Relaxed structures: Nb2VAu2

In Nb2VAu2, a fraction x of the Au atoms was replaced by Cu. Every composition used one cell of 10 atoms with 4 of these sites, and the atoms and the lattice relaxed.

Nb2VAu2 (Fmmm), relaxed in r2SCAN:
{"group": "Fmmm", "cell": {"a": 4.677, "b": 4.678, "c": 15.347}, "sites": [["Au", "8i", 0, 0, 0.1967], ["Nb", "8i", 0, 0, 0.4052], ["V", "4a", 0, 0, 0]]}

Nb2VAu2 (started in Fmmm), relaxed in PBEsol (doubtful: it relaxed to a cell whose proportions differ from the given one's by over 8%):
{"group": "I4/mmm", "cell": {"a": 3.283, "c": 15.207}, "sites": [["Au", "4e", 0, 0, 0.1971], ["Nb", "4e", 0, 0, 0.4049], ["V", "2a", 0, 0, 0]]}

Nb2VAu2 (started in Fmmm), relaxed in HSE06:
{"group": "I4/mmm", "cell": {"a": 3.289, "c": 15.379}, "sites": [["Au", "4e", 0, 0, 0.1966], ["Nb", "4e", 0, 0, 0.4059], ["V", "2a", 0, 0, 0]]}

Nb4V2CuAu3 (Amm2), relaxed in PBEsol (doubtful: it relaxed to a cell whose proportions differ from the given one's by over 8%):
{"group": "Amm2", "cell": {"a": 4.604, "b": 4.607, "c": 15.005}, "sites": [["Au", "2a", 0, 0, 0.7986], ["Au", "2b", 0.5, 0, 0.2979], ["Au", "2b", 0.5, 0, 0.697], ["Cu", "2a", 0, 0, 0.199], ["Nb", "2a", 0, 0, 0.405], ["Nb", "2a", 0, 0, 0.5976], ["Nb", "2b", 0.5, 0, 0.0979], ["Nb", "2b", 0.5, 0, 0.904], ["V", "2a", 0, 0, 0.0035], ["V", "2b", 0.5, 0, 0.4996]]}

Nb2VCuAu (I4mm), relaxed in r2SCAN:
{"group": "I4mm", "cell": {"a": 3.242, "c": 14.901}, "sites": [["Au", "2a", 0, 0, 0.7929], ["Cu", "2a", 0, 0, 0.1991], ["Nb", "2a", 0, 0, 0.4042], ["Nb", "2a", 0, 0, 0.6007], ["V", "2a", 0, 0, 0.0032]]}

Nb2VCuAu (started in I4mm), relaxed in PBEsol (doubtful: it relaxed to a cell whose proportions differ from the given one's by over 8%):
{"group": "Fmm2", "cell": {"a": 4.548, "b": 4.55, "c": 14.807}, "sites": [["Au", "4a", 0, 0, 0.2071], ["Cu", "4a", 0, 0, 0.8009], ["Nb", "4a", 0, 0, 0.3994], ["Nb", "4a", 0, 0, 0.5959], ["V", "4a", 0, 0, 0.9967]]}

Nb2VCuAu (started in I4mm), relaxed in HSE06:
{"group": "Fmm2", "cell": {"a": 4.577, "b": 4.578, "c": 14.888}, "sites": [["Au", "4a", 0, 0, 0.7934], ["Cu", "4a", 0, 0, 0.1995], ["Nb", "4a", 0, 0, 0.4047], ["Nb", "4a", 0, 0, 0.5994], ["V", "4a", 0, 0, 0.0029]]}

Nb4V2Cu3Au (Amm2), relaxed in PBEsol (doubtful: it relaxed to a cell whose proportions differ from the given one's by over 8%):
{"group": "Amm2", "cell": {"a": 4.511, "b": 4.513, "c": 14.597}, "sites": [["Au", "2a", 0, 0, 0.7923], ["Cu", "2a", 0, 0, 0.2034], ["Cu", "2b", 0.5, 0, 0.2927], ["Cu", "2b", 0.5, 0, 0.7031], ["Nb", "2a", 0, 0, 0.401], ["Nb", "2a", 0, 0, 0.6011], ["Nb", "2b", 0.5, 0, 0.1015], ["Nb", "2b", 0.5, 0, 0.9015], ["V", "2a", 0, 0, 0.0032], ["V", "2b", 0.5, 0, 0.5002]]}

Nb2VCu2 (Fmmm), relaxed in r2SCAN:
{"group": "Fmmm", "cell": {"a": 4.5, "b": 4.502, "c": 14.398}, "sites": [["Cu", "8i", 0, 0, 0.2082], ["Nb", "8i", 0, 0, 0.3971], ["V", "4a", 0, 0, 0]]}

Nb2VCu2 (started in Fmmm), relaxed in PBEsol (doubtful: it relaxed to a cell whose proportions differ from the given one's by over 8%):
{"group": "I4/mmm", "cell": {"a": 3.159, "c": 14.311}, "sites": [["Cu", "4e", 0, 0, 0.2081], ["Nb", "4e", 0, 0, 0.3973], ["V", "2a", 0, 0, 0]]}

Nb2VCu2 (started in Fmmm), relaxed in HSE06:
{"group": "I4/mmm", "cell": {"a": 3.186, "c": 14.394}, "sites": [["Cu", "4e", 0, 0, 0.2079], ["Nb", "4e", 0, 0, 0.3988], ["V", "2a", 0, 0, 0]]}
